Relaxed structures: ZnSnPAs

Films of ZnSnPAs with (010) faces were cut to different thicknesses. Each has the bulk's composition, and bare surfaces. Indices refer to the conventional cell of the ordered crystal (Cc). On the tetragonal axes of the simpler crystal in which P and As aren't told apart, (010) is of the type {110}. The in-plane lattice was held at the bulk's, and all atoms relaxed.

The (010) surface of ZnSnPAs (Cc), 4.1 Å film, relaxed in PBE (GPAW):
8
Lattice="7.1347 0 0 -2.3898 6.718 0 0 0 15.2836" pbc="T T F"
P -0.363 1.691 6.385
As 1.893 4.801 6.407
Sn 4.002 6.135 7.233
Zn 1.577 2.489 7.434
Zn 5.144 2.489 7.85
Sn 0.435 6.135 8.051
P 3.204 1.691 8.898
As -1.674 4.801 8.877

The (010) surface of ZnSnPAs (Cc), 8.2 Å film, relaxed in PBE (GPAW):
16
Lattice="7.1347 0 0 -2.3898 6.718 0 0 0 19.3972" pbc="T T F"
P -0.544 1.763 6.372
As 1.723 4.997 6.372
Sn 4.006 6.127 7.043
Zn 1.518 2.599 7.119
Zn 5.433 2.35 8.39
P 3.12 1.705 8.605
Sn 0.704 5.857 8.656
As 5.392 4.835 8.84
As 6.587 1.476 10.558
Sn 1.899 2.498 10.742
P 1.925 5.064 10.792
Zn 4.238 5.709 11.007
Zn 0.323 5.958 12.279
Sn 5.201 2.768 12.355
As 2.918 1.638 13.025
P -1.739 5.121 13.025

The (010) surface of ZnSnPAs (Cc), 12.3 Å film, relaxed in PBE (GPAW):
24
Lattice="7.1347 0 0 -2.3898 6.718 0 0 0 23.5108" pbc="T T F"
P -0.579 1.803 6.369
As 1.682 5.015 6.387
Sn 3.957 6.171 7.026
Zn 1.49 2.611 7.128
Zn 5.416 2.366 8.414
P 3.102 1.713 8.61
Sn 0.66 5.868 8.675
As 5.355 4.849 8.792
As 6.554 1.571 10.559
Sn 1.894 2.51 10.736
P 1.889 5.073 10.795
Zn 4.175 5.798 10.839
P -1.679 5.073 12.716
Zn 0.607 5.798 12.672
Sn 5.461 2.51 12.775
As 2.987 1.571 12.952
As 1.787 4.849 14.719
Sn 4.228 5.868 14.836
P -0.465 1.713 14.901
Zn 1.849 2.366 15.097
Zn 5.058 2.611 16.383
Sn 0.389 6.171 16.485
P 2.988 1.803 17.142
As 5.249 5.015 17.124
